LiZrPd2 (P63/mmc)

LiZrPd2 was derived from MgZrPd2 (Fm-3m) by relaxing it anew from a structure of space group P63/mmc, then replacing Mg by Li.

We optimised the atoms and lattice with plane-wave r2SCAN, keeping the symmetry. For comparison we relaxed it with the hybrid HSE06, PBEsol and the machine-learned potential PET-OMAD-S.

Computing times, on virtual CPUs of a shared AMD EPYC server
Method | k-points | One run
r2SCAN | 10×10×4 | 48 s on 1 CPU
PBEsol | 10×10×4 | 26 s on 1 CPU
r2SCAN+SOC | 10×10×4 | 76 s on 1 CPU
HSE06 | 8×8×3 | 53 s on 4 CPUs
PET-OMAD-S | n/a | under 1 s on 1 CPU
PBEsol+DMFT (w2dynamics) | 10×10×4 | not given
One run is the wall time to compute the 8-atom cell from scratch, at fixed geometry with those k-points, plus any analysis of its bands, orbitals and charges, which differs between methods. DMFT's k-points and times are for primitive cells, which can have fewer atoms, and one run covers its bands and all the iterations of its loop.

HSE06 tends to make a metal's bands too wide and its moments too large, so a GGA is often nearer to measurement. The density of states is a broadened average over interpolated bands, and can be 20% or more from the value at the Fermi level itself.

The crystal is hexagonal (P63/mmc). Its primitive cell in fractional coordinates:
a, b, c = 4.231, 4.231, 8.573 Å; α, β, γ = 90°, 90°, 120°
Li 0 0 0
Li 0 0 0.5
Zr 0.3333 0.6667 0.25
Zr 0.6667 0.3333 0.75
Pd 0.3333 0.6667 0.5891
Pd 0.6667 0.3333 0.4109
Pd 0.6667 0.3333 0.0891
Pd 0.3333 0.6667 0.9109

At 0 K, PBEsol finds no imaginary vibration at the zone centre.

Property | Method and value
Formation energy (eV/atom) | r2SCAN gives −0.600, HSE06 gives −0.688, PBEsol gives −0.573, PET-OMAD-S gives −0.587
Volume per atom (Å³) | r2SCAN gives 16.61, HSE06 gives 16.56, PBEsol gives 16.24, PET-OMAD-S gives 16.23
Bulk modulus (GPa) | r2SCAN gives 120, HSE06 gives 119, PBEsol gives 125, PET-OMAD-S gives 120
Density of states at E_F (states/eV per atom) | r2SCAN gives 0.47, HSE06 gives 0.44, PBEsol gives 0.50
Shear modulus (GPa) | r2SCAN gives 42, HSE06 gives 42, PBEsol gives 44, PET-OMAD-S gives 42
Debye temperature from elasticity (K) | r2SCAN gives 306, HSE06 gives 303, PBEsol gives 312, PET-OMAD-S gives 304
Highest phonon at Γ (cm⁻¹) | HSE06 gives 442, PBEsol gives 457, PET-OMAD-S gives 455

It has no band gap in r2SCAN. It has none in HSE06 either. Dynamical mean-field theory (PBEsol+DMFT in w2dynamics; U = 5.1 eV and J = 0.7 eV on Pd d) describes the paramagnet at 600 K. Such results depend on U and J. The paramagnet is a Fermi liquid. It has a mass enhancement of 1.0 and no large unscreened d moment.